Relaxed structures: Cu3AgIn5

In Cu3AgIn5, every In atom was replaced by Ga, Pd or Sn. Each began in the structure of Cu3AgIn5, and the atoms and the lattice relaxed within its symmetry.

Cu3AgGa5 (I-4m2), relaxed in PBEsol (VASP):
{"group": "I-4m2", "cell": {"a": 4.065, "c": 17.424}, "sites": [["Ag", "2c", 0, 0.5, 0.25], ["Cu", "2b", 0, 0, 0.5], ["Cu", "4e", 0, 0, 0.1613], ["Ga", "2d", 0, 0.5, 0.75], ["Ga", "4f", 0, 0.5, 0.0837], ["Ga", "4f", 0, 0.5, 0.5816]]}

Cu3AgPd5 (I-4m2), relaxed in PBEsol (VASP):
{"group": "I-4m2", "cell": {"a": 4.04, "c": 17.343}, "sites": [["Ag", "2c", 0, 0.5, 0.25], ["Cu", "2b", 0, 0, 0.5], ["Cu", "4e", 0, 0, 0.1652], ["Pd", "2d", 0, 0.5, 0.75], ["Pd", "4f", 0, 0.5, 0.0823], ["Pd", "4f", 0, 0.5, 0.5831]]}

Cu3AgSn5 (I-4m2), relaxed in PBEsol (VASP):
{"group": "I-4m2", "cell": {"a": 4.451, "c": 18.756}, "sites": [["Ag", "2c", 0, 0.5, 0.25], ["Cu", "2b", 0, 0, 0.5], ["Cu", "4e", 0, 0, 0.1685], ["Sn", "2d", 0, 0.5, 0.75], ["Sn", "4f", 0, 0.5, 0.0908], ["Sn", "4f", 0, 0.5, 0.5817]]}

Cu3AgSn5 (I-4m2), held on the lattice of Cu3AgIn5, relaxed in r2SCAN (VASP):
{"group": "I-4m2", "cell": {"a": 4.417, "c": 18.642}, "sites": [["Ag", "2c", 0, 0.5, 0.25], ["Cu", "2b", 0, 0, 0.5], ["Cu", "4e", 0, 0, 0.1678], ["Sn", "2d", 0, 0.5, 0.75], ["Sn", "4f", 0, 0.5, 0.0899], ["Sn", "4f", 0, 0.5, 0.5821]]}

Cu3AgSn5 (I-4m2), held on the lattice of Cu3AgIn5, relaxed in PBEsol (VASP):
{"group": "I-4m2", "cell": {"a": 4.386, "c": 18.508}, "sites": [["Ag", "2c", 0, 0.5, 0.25], ["Cu", "2b", 0, 0, 0.5], ["Cu", "4e", 0, 0, 0.1683], ["Sn", "2d", 0, 0.5, 0.75], ["Sn", "4f", 0, 0.5, 0.0904], ["Sn", "4f", 0, 0.5, 0.5819]]}
